Relaxed structures: TaNbRuCo3

Biaxial strain was applied to TaNbRuCo3 in the (11-20) plane. Positive strain is tensile. Indices refer to the conventional cell of the ordered crystal (R3m). On the cubic axes of the simpler crystal in which Co and Ru aren't told apart, (11-20) is of the type {110}. The atoms and the rest of the lattice relaxed, so that the only stress is the imposed one.

TaNbRuCo3 (R3m), spin-polarized, relaxed in PBEsol (VASP):
{"group": "R3m", "cell": {"a": 4.739, "c": 11.974}, "sites": [["Co", "9b", 0.167, 0.334, 0.2079], ["Nb", "3a", 0, 0, 0.9978], ["Ru", "3a", 0, 0, 0.3747], ["Ta", "3a", 0, 0, 0.7539]]}

TaNbRuCo3 (R3m), +0.8% biaxial strain in the (11-20) plane, spin-polarized, relaxed in PBEsol (VASP):
{"group": "Cm", "cell": {"a": 8.275, "b": 4.711, "c": 4.878, "beta": 124.43}, "sites": [["Co", "2a", 0.3738, 0, 0.6214], ["Co", "4b", 0.1243, 0.2505, 0.6245], ["Nb", "2a", 0.4974, 0.5, 0.9922], ["Ru", "2a", 0.3756, 0, 0.1237], ["Ta", "2a", 0.2547, 0.5, 0.2637]]}

TaNbRuCo3 (R3m), +1.6% biaxial strain in the (11-20) plane, spin-polarized, relaxed in PBEsol (VASP):
{"group": "Cm", "cell": {"a": 8.34, "b": 4.678, "c": 4.917, "beta": 124.43}, "sites": [["Co", "2a", 0.3745, 0, 0.6229], ["Co", "4b", 0.1243, 0.2505, 0.6238], ["Nb", "2a", 0.4967, 0.5, 0.9907], ["Ru", "2a", 0.3749, 0, 0.1238], ["Ta", "2a", 0.2553, 0.5, 0.2651]]}

TaNbRuCo3 (R3m), +2.4% biaxial strain in the (11-20) plane, spin-polarized, relaxed in PBEsol (VASP):
{"group": "Cm", "cell": {"a": 8.406, "b": 4.648, "c": 4.955, "beta": 124.43}, "sites": [["Co", "2a", 0.3736, 0, 0.6213], ["Co", "4b", 0.1243, 0.2505, 0.625], ["Nb", "2a", 0.4958, 0.5, 0.9884], ["Ru", "2a", 0.3759, 0, 0.124], ["Ta", "2a", 0.2561, 0.5, 0.2663]]}

TaNbRuCo3 (R3m), +2.4% biaxial strain in the (11-20) plane, other dimensions held, spin-polarized, relaxed in PBEsol (VASP):
{"group": "Cm", "cell": {"a": 8.406, "b": 4.739, "c": 4.955, "beta": 124.43}, "sites": [["Co", "2a", 0.3723, 0, 0.6179], ["Co", "4b", 0.1238, 0.2507, 0.6251], ["Nb", "2a", 0.4965, 0.5, 0.9909], ["Ru", "2a", 0.3764, 0, 0.1223], ["Ta", "2a", 0.2572, 0.5, 0.2686]]}
